ZrSnPtS4Se2 (Cm)

This crystal was built from ZrSn2S4Se2 (Cm; itself made from SnS2 by substitution) by replacing 50% of the Sn by Pt in an ordered pattern.

Structure relaxed by r2SCAN+rVV10 in our DFT code. Also run on that structure: the hybrid HSE06 (VASP). Relaxed separately: rVV10 (our DFT code).

Computing times, on virtual CPUs of a shared AMD EPYC server
Method | k-points | One run
r2SCAN+rVV10 (our DFT code) | 7×7×3 | 87 s on 1 CPU
rVV10 (our DFT code) | 7×7×3 | 67 s on 1 CPU
SCAN (VASP) | 7×7×3 | not given
SCAN+rVV10 (VASP) | 7×7×3 | not given
DSH (our DFT code) | 4×4×2 | 1.7 min on 1 CPU
HSE06 (VASP) | 4×4×2 | not given
One run is the wall time to compute the 9-atom cell from scratch, at fixed geometry with those k-points, plus any analysis of its bands, orbitals and charges, which differs between methods. One run of DSH (our DFT code) leaves out the run for its permittivity.

Spin-orbit coupling is left out of the properties listed below, though the crystal holds Pt. The formation energy's elemental references include the S8 molecule.

The crystal is monoclinic (Cm). Its primitive cell in extended XYZ format, in Å:
9
Lattice="0 0 -3.6671 1.9041 -6.5306 1.8336 -8.9033 0.4517 0" pbc="T T T"
S 0.187 -1.878 -1.834
S -7.199 -4.402 0
S -2.125 -3.456 0
S -2.637 -0.315 0
Se -4.33 -5.953 -1.834
Se -4.78 -2.14 -1.834
Zr -0.158 -0.167 0
Pt -2.291 -1.906 -1.834
Sn -4.664 -4.098 0

Property | Method and value
Band gap (eV) | r2SCAN+rVV10 gives 0.68, HSE06 gives 1.24, rVV10 gives 0.28
Formation energy (eV/atom) | r2SCAN+rVV10 gives −0.892, rVV10 gives −0.768
Volume per atom (Å³) | r2SCAN+rVV10 gives 23.34, rVV10 gives 23.78
Bulk modulus (GPa) | rVV10 gives 33
Harmonic-mean electron mass (m_e) | r2SCAN+rVV10 gives 0.677
Shear modulus (GPa) | rVV10 gives 12

In r2SCAN+rVV10 the gap is indirect; the valence edge is mainly Se p; the conduction edge is mainly S p and Pt d.

At 0 K, r2SCAN+rVV10 finds no imaginary vibration at the zone centre.